Computed properties of CoRhAl2 (Imm2)

CoRhAl2 was derived from CoNiAl2 (Imm2; itself made from NiAl by substitution) by replacing Ni by Rh.

How was it computed?
VASP relaxed the cell in PBE, with PBE PAW potentials (Al, Co, Rh_pv), a 450 eV cutoff, Gaussian smearing of 0.1 eV. A copy was also relaxed with the machine-learned potential MACE-MPA-0.

Computing times, on virtual CPUs of a shared server
Method | k-points | One run
PBE (VASP) | 8×8×8 | 2 min on 6 CPUs
MACE-MPA-0 | n/a | under 1 s on 1 CPU
One run is the wall time to compute the 12-atom cell from scratch, at fixed geometry with those k-points, plus any analysis of its bands, orbitals and charges, which differs between methods.

The density of states is a broadened average over interpolated bands, and can be 20% or more from the value at the Fermi level itself. The orbitals' densities at the program's own Fermi level add up to more than the PBE density of states. Two such values in three are over 10% too low, and some by half. The properties listed below are for a state with no moment on Co. A review of the runs doubts the density of states, as the average over energy may be far from the value at the Fermi level itself, and can even change the other way.

Where are the atoms?
data_CoRhAl2
_symmetry_space_group_name_H-M 'Imm2'
_symmetry_Int_Tables_number 44
_cell_length_a 4.147
_cell_length_b 5.878
_cell_length_c 12.423
_cell_angle_alpha 90
_cell_angle_beta 90
_cell_angle_gamma 90
loop_
_atom_site_label
_atom_site_fract_x
_atom_site_fract_y
_atom_site_fract_z
Al1 0 0.242 0.4941
Al2 0 0.2548 0.836
Al3 0 0.2533 0.17
Co1 0.5 0 0.4999
Co2 0 0 0.333
Co3 0 0.5 0.3338
Rh1 0 0 0.9995
Rh2 0.5 0 0.1668
Rh3 0 0 0.6669

What does the calculation predict?
Method | Formation energy (eV/atom) | Volume per atom (Å³) | Bulk modulus (GPa) | Density of states within 0.4 eV of E_F (states/eV per atom)
PBE | −0.823 | 12.62 | n/a | 0.39
MACE-MPA-0 | −0.832 | 12.64 | 196 | n/a

It has no band gap in PBE, and the states at the Fermi level are mainly Co d and Rh d.

What is known of its stability?
At 0 K, MACE-MPA-0 finds no imaginary vibration in a supercell of 48 atoms.